Relaxed structures: MgGeO3

Films of MgGeO3 with (100) faces were cut to different thicknesses. Each has the bulk's composition, and bare surfaces. Indices refer to the conventional cell of the ordered crystal (Pnma). The in-plane lattice was held at the bulk's, and all atoms relaxed.

The (100) surface of MgGeO3 (Pnma), 5.1 Å film, relaxed in PBEsol (GPAW):
20
Lattice="7.257 0 0 0 4.9741 0 0 0 17.5673" pbc="T T F"
O 3.736 1.476 6.549
O 7.15 1.476 6.549
Mg 1.814 2.242 7.089
Mg 5.443 2.53 7.207
O 5.443 4.534 7.324
Ge 3.691 0.176 7.765
Ge 7.195 0.176 7.765
O 1.814 0.513 8.059
O 0.401 3.387 8.127
O 3.228 3.387 8.127
O 4.029 0.9 9.441
O 6.856 0.9 9.441
O 5.443 3 9.509
Ge 0.062 2.663 9.802
Ge 3.566 2.663 9.802
O 1.814 2.047 10.243
Mg 1.814 0.043 10.36
Mg 5.443 4.729 10.478
O 0.107 3.963 11.019
O 3.521 3.963 11.019

The (100) surface of MgGeO3 (Pnma), 7.7 Å film, relaxed in PBEsol (GPAW):
30
Lattice="7.257 0 0 0 4.9741 0 0 0 20.1388" pbc="T T F"
O 3.763 1.466 6.483
O 7.122 1.466 6.483
Mg 5.443 2.391 6.948
O 5.443 4.34 7.152
Mg 1.814 2.283 7.296
Ge 3.742 0.078 7.613
Ge 7.144 0.078 7.613
O 1.814 0.35 7.681
O 0.38 3.391 8.355
O 3.248 3.391 8.355
O 4.09 0.887 9.207
O 6.796 0.887 9.207
Mg 1.814 4.89 9.683
O 1.814 1.892 10.089
Ge 0 2.487 10.069
Ge 3.629 2.487 10.069
O 5.443 3.082 10.05
Mg 5.443 0.084 10.456
O 0.461 4.087 10.932
O 3.167 4.087 10.932
O 4.009 1.583 11.784
O 6.877 1.583 11.784
O 5.443 4.624 12.458
Ge 0.113 4.897 12.525
Ge 3.515 4.897 12.525
Mg 5.443 2.691 12.843
O 1.814 0.634 12.987
Mg 1.814 2.583 13.191
O 0.135 3.508 13.656
O 3.494 3.508 13.656

The (100) surface of MgGeO3 (Pnma), 10.3 Å film, relaxed in PBEsol (GPAW):
40
Lattice="7.257 0 0 0 4.9741 0 0 0 22.7103" pbc="T T F"
O 3.737 1.453 6.463
O 7.148 1.453 6.463
Mg 5.443 2.404 6.876
O 5.443 4.366 7.132
Mg 1.814 2.277 7.251
Ge 3.737 0.094 7.638
Ge 7.149 0.094 7.638
O 1.814 0.403 7.833
O 0.369 3.38 8.303
O 3.26 3.38 8.303
O 4.086 0.903 9.219
O 6.799 0.903 9.219
Mg 1.814 0.036 9.867
O 5.443 3.201 9.92
Ge 3.692 2.568 9.997
Ge 7.194 2.568 9.997
O 1.814 2.009 10.187
Mg 5.443 0.157 10.551
O 0.451 4.071 11.043
O 3.178 4.071 11.043
O 4.079 1.584 11.668
O 6.806 1.584 11.668
Mg 1.814 2.644 12.159
O 5.443 4.496 12.523
Ge 0.063 0.081 12.713
Ge 3.565 0.081 12.713
O 1.814 0.714 12.791
Mg 5.443 2.523 12.843
O 0.458 3.39 13.491
O 3.171 3.39 13.491
O 3.997 0.893 14.407
O 6.888 0.893 14.407
O 5.443 2.891 14.877
Ge 0.108 2.581 15.072
Ge 3.52 2.581 15.072
Mg 5.443 4.764 15.459
O 1.814 1.879 15.578
Mg 1.814 4.891 15.834
O 0.109 3.94 16.247
O 3.52 3.94 16.247
